Relaxed structures: Zr2Se3Te

One point defect at a time was put into a sheet of Zr2Se3Te: Se vacancy (site 1 of 3); Te vacancy; Se-on-Te antisite. The perfect cell has 36 atoms. Its lattice was held, and the atoms relaxed.

A sheet of Zr2Se3Te, relaxed in r2SCAN:
36
Lattice="6.6899 -11.5968 0 6.6899 11.5968 0 0 0 16.4584" pbc="T T F"
Se 5.581 -9.664 6.556
Se 8.896 -7.731 6.578
Se 5.581 -5.798 6.556
Se 8.896 -3.866 6.578
Se 5.581 -1.933 6.556
Se 2.206 0 6.578
Se 8.896 0 6.578
Se 5.581 1.933 6.556
Se 8.896 3.866 6.578
Se 5.581 5.798 6.556
Se 8.896 7.731 6.578
Se 5.581 9.664 6.556
Zr 6.654 -7.731 8.07
Zr 3.362 -5.798 8.083
Zr 6.654 -3.866 8.07
Zr 3.362 -1.933 8.083
Zr 10.052 -1.933 8.083
Zr 6.654 0 8.07
Zr 13.344 0 8.07
Zr 3.362 1.933 8.083
Zr 10.052 1.933 8.083
Zr 6.654 3.866 8.07
Zr 3.362 5.798 8.083
Zr 6.654 7.731 8.07
Se 4.442 -3.866 9.625
Se 11.131 -3.866 9.625
Se 4.442 0 9.625
Se 11.131 0 9.625
Se 4.442 3.866 9.625
Se 11.131 3.866 9.625
Te 7.801 -9.664 9.941
Te 7.801 -5.798 9.941
Te 7.801 -1.933 9.941
Te 7.801 1.933 9.941
Te 7.801 5.798 9.941
Te 7.801 9.664 9.941

A neutral Se vacancy (site 1 of 3) in a sheet of Zr2Se3Te, 36-atom cell, relaxed in r2SCAN:
35
Lattice="6.6899 -11.5968 0 6.6899 11.5968 0 0 0 16.4584" pbc="T T F"
Se 5.563 -5.799 6.425
Se 12.253 -1.932 6.425
Se 8.931 -3.918 6.535
Se 2.241 -3.813 6.535
Se 12.175 1.933 6.497
Se 5.657 -1.905 6.573
Se 8.82 -0.026 6.624
Se 2.196 0.065 6.584
Se 2.196 3.801 6.584
Se 8.82 3.891 6.624
Se 5.657 5.77 6.573
Zr 6.552 -7.715 8.013
Zr 3.429 -5.727 8.046
Zr 6.684 -3.969 8.031
Zr 10.119 -2.005 8.046
Zr 3.396 -1.895 8.032
Zr 13.242 -0.016 8.013
Zr 3.396 5.76 8.032
Zr 6.684 7.834 8.031
Zr 10.005 1.933 8.085
Zr 6.836 -0.313 8.33
Zr 2.996 1.933 8.284
Zr 6.836 4.179 8.33
Se 4.485 0.094 9.52
Se 4.485 3.772 9.52
Se 4.459 -3.849 9.603
Se 11.123 -0.014 9.611
Se 11.123 3.879 9.611
Se 4.459 7.714 9.603
Te 7.811 -5.827 9.903
Te 1.122 -1.904 9.903
Te 7.744 1.933 9.918
Te 7.603 -9.664 10.035
Te 7.901 -2.111 10.062
Te 7.901 5.976 10.062

A neutral Se vacancy (site 1 of 3) in a sheet of Zr2Se3Te, 36-atom cell, relaxed in PBEsol:
35
Lattice="6.538 -11.2992 0 6.538 11.2992 0 0 0 16.4584" pbc="T T F"
Se 5.436 -5.648 6.391
Se 11.974 -1.884 6.391
Se 8.731 -3.827 6.499
Se 2.193 -3.706 6.499
Se 11.882 1.883 6.462
Se 5.531 -1.843 6.553
Se 8.606 -0.021 6.597
Se 2.158 0.073 6.562
Se 2.158 3.693 6.562
Se 8.606 3.788 6.597
Se 5.531 5.609 6.553
Zr 6.398 -7.525 7.993
Zr 3.346 -5.577 8.03
Zr 6.537 -3.866 8.018
Zr 9.884 -1.956 8.03
Zr 3.325 -1.838 8.042
Zr 12.936 -0.008 7.993
Zr 3.325 5.605 8.042
Zr 6.537 7.632 8.018
Zr 9.764 1.883 8.094
Zr 6.675 -0.295 8.338
Zr 2.94 1.883 8.299
Zr 6.675 4.062 8.338
Se 4.36 -3.756 9.63
Se 10.876 -0.019 9.635
Se 4.38 0.083 9.591
Se 4.38 3.684 9.591
Se 10.876 3.785 9.635
Se 4.36 7.523 9.63
Te 7.63 -5.681 9.919
Te 1.092 -1.852 9.919
Te 7.411 -9.416 10.044
Te 7.582 1.883 9.971
Te 7.738 -2.073 10.069
Te 7.738 5.839 10.069

A neutral Te vacancy in a sheet of Zr2Se3Te, 36-atom cell, relaxed in r2SCAN:
35
Lattice="6.6899 -11.5968 0 6.6899 11.5968 0 0 0 16.4584" pbc="T T F"
Se 5.475 -5.634 6.435
Se 12.165 -2.097 6.435
Se 5.762 1.933 6.423
Se 5.664 -9.664 6.621
Se 8.854 -7.801 6.633
Se 8.876 -3.893 6.618
Se 5.569 -1.911 6.57
Se 8.922 -0.006 6.61
Se 2.164 0.069 6.633
Se 8.922 3.871 6.61
Se 5.569 5.777 6.57
Se 8.876 7.758 6.618
Zr 3.685 1.933 7.841
Zr 6.499 -7.439 7.859
Zr 13.189 -0.292 7.859
Zr 6.617 -3.758 8.141
Zr 9.981 -2.019 8.141
Zr 3.349 -1.883 8.106
Zr 6.756 -0.019 8.128
Zr 10.11 1.933 8.11
Zr 6.756 3.885 8.128
Zr 3.349 5.749 8.106
Zr 9.981 5.884 8.141
Zr 6.617 7.624 8.141
Se 4.522 -7.697 9.597
Se 11.211 -0.035 9.597
Se 4.43 0.109 9.592
Se 4.43 3.756 9.592
Se 11.095 -3.933 9.684
Se 4.406 -3.798 9.684
Te 7.736 -5.911 9.913
Te 7.736 9.776 9.913
Te 7.87 1.933 9.99
Te 7.802 -1.944 10.051
Te 7.802 5.809 10.051

A neutral Te vacancy in a sheet of Zr2Se3Te, 36-atom cell, relaxed in PBEsol:
35
Lattice="6.538 -11.2992 0 6.538 11.2992 0 0 0 16.4584" pbc="T T F"
Se 5.343 -5.48 6.421
Se 11.881 -2.052 6.421
Se 5.639 1.883 6.411
Se 5.442 -1.859 6.547
Se 5.442 5.625 6.547
Se 5.526 -9.416 6.571
Se 8.654 -7.596 6.583
Se 8.671 -3.791 6.591
Se 8.72 -0.006 6.582
Se 2.116 0.064 6.583
Se 8.72 3.773 6.582
Se 8.671 7.557 6.591
Zr 6.358 -7.257 7.864
Zr 12.896 -0.276 7.864
Zr 3.591 1.883 7.851
Zr 3.22 -5.561 8.147
Zr 6.461 -3.66 8.142
Zr 9.758 -1.972 8.147
Zr 3.266 -1.825 8.103
Zr 6.607 -0.013 8.129
Zr 9.893 1.883 8.108
Zr 6.607 3.78 8.129
Zr 3.266 5.591 8.103
Zr 6.461 7.426 8.142
Se 4.427 -7.499 9.631
Se 10.965 -0.034 9.631
Se 4.328 0.11 9.624
Se 4.328 3.656 9.624
Se 10.841 -3.838 9.718
Se 4.303 -3.695 9.718
Te 7.56 -5.757 9.934
Te 7.56 9.524 9.934
Te 7.701 1.883 10.016
Te 7.628 -1.892 10.073
Te 7.628 5.658 10.073

A neutral Se-on-Te antisite in a sheet of Zr2Se3Te, 36-atom cell, relaxed in r2SCAN:
36
Lattice="6.6899 -11.5968 0 6.6899 11.5968 0 0 0 16.4584" pbc="T T F"
Se 12.249 1.933 6.534
Se 8.908 -7.71 6.557
Se 5.587 -5.806 6.569
Se 8.897 -3.859 6.598
Se 5.583 -1.936 6.575
Se 2.218 -0.021 6.557
Se 8.89 -0.001 6.596
Se 5.565 1.933 6.566
Se 8.89 3.867 6.596
Se 5.583 5.802 6.575
Se 8.897 7.725 6.598
Se 5.587 9.672 6.569
Zr 6.675 -11.569 8.07
Zr 6.675 -7.759 8.07
Zr 3.369 -5.801 8.1
Zr 6.653 -3.865 8.087
Zr 3.355 -1.929 8.094
Zr 10.059 -1.93 8.1
Zr 6.649 0.007 8.082
Zr 3.322 1.933 8.094
Zr 10.059 1.933 8.088
Zr 6.649 3.859 8.082
Zr 3.355 5.794 8.094
Zr 6.653 7.731 8.087
Se 7.801 -9.664 9.624
Se 4.466 -7.741 9.63
Se 4.441 -3.865 9.639
Se 11.131 -3.866 9.639
Se 4.424 0.017 9.631
Se 11.156 0.01 9.63
Se 4.424 3.848 9.631
Te 7.796 -5.828 9.949
Te 1.107 -1.903 9.949
Te 7.801 -1.932 9.953
Te 7.802 1.933 9.952
Te 7.801 5.798 9.953

A neutral Se-on-Te antisite in a sheet of Zr2Se3Te, 36-atom cell, relaxed in PBEsol:
36
Lattice="6.538 -11.2992 0 6.538 11.2992 0 0 0 16.4584" pbc="T T F"
Se 8.699 -7.516 6.535
Se 5.463 -5.66 6.54
Se 5.455 -1.884 6.54
Se 2.161 -0.017 6.535
Se 5.437 1.883 6.537
Se 11.979 1.883 6.517
Se 5.455 5.65 6.54
Se 5.463 9.426 6.54
Se 8.694 -3.763 6.563
Se 8.689 0.003 6.564
Se 8.689 3.764 6.564
Se 8.694 7.529 6.563
Zr 6.517 -7.561 8.085
Zr 3.291 -5.652 8.09
Zr 6.496 -3.765 8.08
Zr 3.277 -1.879 8.089
Zr 9.829 -1.881 8.09
Zr 6.492 0.005 8.077
Zr 13.055 0.029 8.085
Zr 3.246 1.883 8.097
Zr 9.83 1.883 8.088
Zr 6.492 3.762 8.077
Zr 3.277 5.646 8.089
Zr 6.496 7.531 8.08
Se 4.359 -7.535 9.666
Se 4.341 -3.768 9.667
Se 10.879 -3.765 9.667
Se 4.329 0.014 9.664
Se 10.897 0.002 9.666
Se 1.094 1.883 9.676
Se 4.329 3.752 9.664
Te 7.629 -5.663 9.977
Te 1.091 -1.87 9.977
Te 7.631 -1.88 9.975
Te 7.633 1.883 9.98
Te 7.631 5.646 9.975
